Relaxed structures: Sn2Se3

Sheets with different numbers of (0001) layers were taken from layered Sn2Se3, stacked as in the bulk. Each sheet stands free in vacuum, and its atoms and in-plane lattice relaxed.

Sn2Se3 (P-3m1), relaxed in optB88-vdW (CP2K):
{"group": "P-3m1", "cell": {"a": 4.107, "c": 9.51}, "sites": [["Se", "1a", 0, 0, 0], ["Se", "2d", "1/3", "2/3", 0.6439], ["Sn", "2d", "1/3", "2/3", 0.1967]]}

A sheet of Sn2Se3 (P-3m1), 1 layer, relaxed in r2SCAN+D3(BJ) (our DFT code):
5
Lattice="3.9898 0 0 -1.9949 3.4552 0 0 0 19.7649" pbc="T T F"
Se 1.995 1.152 6.614
Sn 0 2.303 8.089
Se 0 0 9.882
Sn 1.995 1.152 11.676
Se 0 2.303 13.151

A sheet of Sn2Se3 (P-3m1), 1 layer, relaxed in rVV10 (our DFT code):
5
Lattice="4.0711 0 0 -2.0356 3.5257 0 0 0 19.7649" pbc="T T F"
Se 2.036 1.175 6.506
Sn 0 2.35 8.023
Se 0 0 9.882
Sn 2.036 1.175 11.742
Se 0 2.35 13.259

A sheet of Sn2Se3 (P-3m1), 1 layer, relaxed in optB88-vdW (CP2K):
5
Lattice="4.0782 0 0 -2.0391 3.5318 0 0 0 19.7649" pbc="T T F"
Se 2.039 1.177 6.495
Sn 0 2.355 8.012
Se 0 0 9.882
Sn 2.039 1.177 11.753
Se 0 2.355 13.27

A sheet of Sn2Se3 (P-3m1), 2 layers, relaxed in r2SCAN+D3(BJ) (our DFT code):
10
Lattice="3.9928 0 0 -1.9964 3.4579 0 0 0 29.1865" pbc="T T F"
Se 1.996 1.153 6.602
Sn 0 2.305 8.074
Se 0 0 9.87
Sn 1.996 1.153 11.659
Se 0 2.305 13.135
Se 1.996 1.153 16.051
Sn 0 2.305 17.528
Se 0 0 19.317
Sn 1.996 1.153 21.112
Se 0 2.305 22.585

A sheet of Sn2Se3 (P-3m1), 2 layers, relaxed in rVV10 (our DFT code):
10
Lattice="4.0907 0 0 -2.0453 3.5426 0 0 0 29.1865" pbc="T T F"
Se 2.045 1.181 6.517
Sn 0 2.362 8.014
Se 0 0 9.967
Sn 2.045 1.181 11.737
Se 0 2.362 13.267
Se 2.045 1.181 15.92
Sn 0 2.362 17.449
Se 0 0 19.219
Sn 2.045 1.181 21.173
Se 0 2.362 22.67

A sheet of Sn2Se3 (P-3m1), 2 layers, relaxed in optB88-vdW (CP2K):
10
Lattice="4.0919 0 0 -2.046 3.5437 0 0 0 29.1865" pbc="T T F"
Se 2.046 1.181 6.435
Sn 0 2.362 7.936
Se 0 0 9.932
Sn 2.046 1.181 11.699
Se 0 2.362 13.231
Se 2.046 1.181 15.956
Sn 0 2.362 17.488
Se 0 0 19.255
Sn 2.046 1.181 21.25
Se 0 2.362 22.751
